Relaxed structures: RuO2

Hydrostatic pressure was applied to RuO2. The atoms and the lattice relaxed at each pressure.

RuO2 (P42/mnm), at 1.5 GPa, relaxed in PBEsol (our DFT code):
{"group": "P4_2/mnm", "cell": {"a": 4.456, "c": 3.089}, "sites": [["O", "4f", 0.1939, 0.8061, 0.5], ["Ru", "2a", 0, 0, 0]]}

RuO2 (P42/mnm), at 1.5 GPa, relaxed in optB88-vdW (CP2K):
{"group": "P4_2/mnm", "cell": {"a": 4.515, "c": 3.138}, "sites": [["O", "4f", 0.1942, 0.8058, 0.5], ["Ru", "2a", 0, 0, 0]]}

RuO2 (P42/mnm), at 3 GPa, relaxed in PBEsol (our DFT code):
{"group": "P4_2/mnm", "cell": {"a": 4.447, "c": 3.086}, "sites": [["O", "4f", 0.1939, 0.8061, 0.5], ["Ru", "2a", 0, 0, 0]]}

RuO2 (P42/mnm), at 3 GPa, relaxed in optB88-vdW (CP2K):
{"group": "P4_2/mnm", "cell": {"a": 4.504, "c": 3.134}, "sites": [["O", "4f", 0.1942, 0.8058, 0.5], ["Ru", "2a", 0, 0, 0]]}

RuO2 (P42/mnm), at 6 GPa, relaxed in PBEsol (our DFT code):
{"group": "P4_2/mnm", "cell": {"a": 4.428, "c": 3.081}, "sites": [["O", "4f", 0.1938, 0.8062, 0.5], ["Ru", "2a", 0, 0, 0]]}

RuO2 (P42/mnm), at 6 GPa, relaxed in PBE (VASP):
{"group": "P4_2/mnm", "cell": {"a": 4.482, "c": 3.109}, "sites": [["O", "4f", 0.1943, 0.8057, 0.5], ["Ru", "2a", 0, 0, 0]]}

RuO2 (P42/mnm), at 6 GPa, relaxed in r2SCAN (our DFT code):
{"group": "P4_2/mnm", "cell": {"a": 4.443, "c": 3.095}, "sites": [["O", "4f", 0.1945, 0.8055, 0.5], ["Ru", "2a", 0, 0, 0]]}

RuO2 (P42/mnm), at 6 GPa, relaxed in optB88-vdW (CP2K):
{"group": "P4_2/mnm", "cell": {"a": 4.485, "c": 3.128}, "sites": [["O", "4f", 0.1941, 0.8059, 0.5], ["Ru", "2a", 0, 0, 0]]}
